Relaxed structures: BaCd2As2

In BaCd2As2, every Cd atom was replaced by Mg or Pb. Each began in the structure of BaCd2As2, and the atoms and the lattice relaxed within its symmetry.

BaCd2As2 (P-3m1), relaxed in PBEsol (VASP):
{"group": "P-3m1", "cell": {"a": 4.503, "c": 7.607}, "sites": [["As", "2d", "1/3", "2/3", 0.2609], ["Ba", "1a", 0, 0, 0], ["Cd", "2d", "1/3", "2/3", 0.6299]]}

BaCd2As2 (P-3m1), relaxed in PW91 (GPAW):
{"group": "P-3m1", "cell": {"a": 4.58, "c": 7.759}, "sites": [["As", "2d", "1/3", "2/3", 0.2634], ["Ba", "1a", 0, 0, 0], ["Cd", "2d", "1/3", "2/3", 0.6301]]}

BaCd2As2 (P-3m1), relaxed in r2SCAN+D3(BJ) (VASP):
{"group": "P-3m1", "cell": {"a": 4.521, "c": 7.684}, "sites": [["As", "2d", "1/3", "2/3", 0.2629], ["Ba", "1a", 0, 0, 0], ["Cd", "2d", "1/3", "2/3", 0.6295]]}

BaMg2As2 (P-3m1), relaxed in PBEsol (VASP):
{"group": "P-3m1", "cell": {"a": 4.464, "c": 7.655}, "sites": [["As", "2d", "1/3", "2/3", 0.2699], ["Ba", "1a", 0, 0, 0], ["Mg", "2d", "1/3", "2/3", 0.6239]]}

BaMg2As2 (P-3m1), relaxed in PW91 (GPAW):
{"group": "P-3m1", "cell": {"a": 4.512, "c": 7.775}, "sites": [["As", "2d", "1/3", "2/3", 0.2729], ["Ba", "1a", 0, 0, 0], ["Mg", "2d", "1/3", "2/3", 0.6231]]}

BaMg2As2 (P-3m1), relaxed in r2SCAN+D3(BJ) (VASP):
{"group": "P-3m1", "cell": {"a": 4.451, "c": 7.711}, "sites": [["As", "2d", "1/3", "2/3", 0.274], ["Ba", "1a", 0, 0, 0], ["Mg", "2d", "1/3", "2/3", 0.6226]]}

BaPb2As2 (P-3m1), relaxed in PBE (CP2K):
{"group": "P-3m1", "cell": {"a": 5.253, "c": 7.12}, "sites": [["As", "2d", "1/3", "2/3", 0.2468], ["Ba", "1a", 0, 0, 0], ["Pb", "2d", "1/3", "2/3", 0.6559]]}

BaPb2As2 (P-3m1), held on the lattice of BaCd2As2, relaxed in PBEsol (VASP):
{"group": "P-3m1", "cell": {"a": 4.504, "c": 7.604}, "sites": [["As", "2d", "1/3", "2/3", 0.2066], ["Ba", "1a", 0, 0, 0], ["Pb", "2d", "1/3", "2/3", 0.6363]]}

BaPb2As2 (P-3m1), held on the lattice of BaCd2As2, relaxed in PBE (CP2K):
{"group": "P-3m1", "cell": {"a": 4.596, "c": 7.766}, "sites": [["As", "2d", "1/3", "2/3", 0.209], ["Ba", "1a", 0, 0, 0], ["Pb", "2d", "1/3", "2/3", 0.6366]]}
